Relaxed structures from a DFT study of S on P's site in GaP (F-43m)

They can include metastable forms and reference structures, such as a clean host or a free molecule. Learned potentials proposed many of the starting structures, and made any amorphous part.

A periodic cell (Ga27P26S, net moment 1 μB), relaxed in DD-RSH-CAM:
54
Lattice="-8.178 0 8.178 0 8.178 8.178 -8.178 8.178 0" pbc="T T T"
Ga -5.442 2.733 2.729
Ga -0.051 2.736 2.771
Ga -5.406 8.125 2.764
P -4.078 4.093 4.091
P -6.82 6.81 4.088
P -9.542 9.537 4.089
Ga -5.447 0.004 5.443
Ga -8.172 2.733 5.439
Ga -10.904 5.457 5.446
Ga -8.18 8.178 5.449
Ga -10.898 10.894 5.448
Ga -5.441 5.448 5.455
Ga -5.457 10.91 5.452
P -6.817 4.086 6.815
P -9.539 6.817 6.809
P -4.088 6.821 6.815
P -12.26 9.539 6.804
P -6.816 9.541 6.81
P -9.541 12.271 6.806
Ga -5.396 2.736 8.126
Ga -0.045 8.127 8.131
Ga -8.177 5.455 8.171
Ga -2.727 5.451 8.168
Ga -10.9 8.18 8.168
Ga -5.451 8.186 8.174
Ga -8.182 10.907 8.167
Ga -5.454 13.622 8.175
P -9.535 4.088 9.529
P -12.263 6.812 9.526
P -6.814 6.819 9.534
S -14.993 9.507 9.535
P -9.54 9.543 9.531
P -4.088 9.544 9.54
P -12.268 12.268 9.538
P -6.813 12.259 9.537
P -9.539 14.991 9.546
Ga -10.896 5.45 10.905
Ga -5.453 5.456 10.896
Ga -8.175 8.187 10.896
Ga -2.729 8.181 10.901
Ga -10.897 10.91 10.891
Ga -8.174 13.621 10.897
P -9.535 6.823 12.258
P -6.81 9.544 12.261
P -12.265 9.558 12.262
P -14.99 12.265 12.258
P -9.54 12.271 12.26
P -12.266 14.995 12.261
Ga -8.183 5.452 13.619
Ga -10.903 8.174 13.624
P -9.54 9.56 14.987
P -12.268 12.271 14.987
P -14.984 14.992 14.987
Ga -10.911 10.911 16.354

A periodic cell (Ga27P26S, charge -1), relaxed in DD-RSH-CAM:
54
Lattice="-8.178 0 8.178 0 8.178 8.178 -8.178 8.178 0" pbc="T T T"
Ga -10.912 8.181 2.743
P -4.085 4.098 4.08
P -6.82 6.821 4.057
P -9.527 9.556 4.069
Ga -13.599 8.179 5.429
Ga -8.175 8.185 5.435
Ga -5.443 5.47 5.453
Ga -2.688 8.162 5.474
Ga -10.887 10.919 5.455
P -6.815 4.079 6.803
P -9.541 6.816 6.8
P -4.095 6.818 6.827
P -6.812 9.547 6.8
P -12.273 9.555 6.812
P -9.535 12.291 6.806
Ga -0.704 7.438 7.461
Ga -8.178 5.449 8.165
Ga -10.906 8.185 8.165
Ga -5.46 8.178 8.168
Ga -13.654 10.888 8.19
Ga -8.191 10.908 8.151
Ga -10.912 13.621 8.188
P -9.537 4.078 9.529
P -12.284 6.822 9.522
P -6.811 6.809 9.529
S -15.048 9.475 9.469
P -9.542 9.547 9.529
P -4.091 9.542 9.537
P -12.304 12.23 9.544
P -6.823 12.276 9.517
P -9.606 14.972 9.604
Ga -10.89 5.47 10.898
Ga -13.642 8.204 10.879
Ga -8.172 8.179 10.88
Ga -16.327 10.888 10.866
Ga -10.917 10.894 10.902
Ga -5.456 10.916 10.886
Ga -13.622 13.62 10.897
Ga -8.201 13.63 10.883
P -9.515 6.82 12.243
P -14.973 12.23 12.217
P -12.265 9.517 12.257
P -6.804 9.541 12.251
P -9.536 12.254 12.251
P -12.255 14.994 12.265
Ga -13.616 10.896 13.605
Ga -8.181 10.903 13.615
Ga -16.334 13.621 13.604
Ga -10.901 13.616 13.617
P -14.918 14.97 14.912
P -9.543 9.611 14.977
P -12.266 12.256 14.985
Ga -10.904 10.904 16.34
Ga -13.635 13.632 16.318
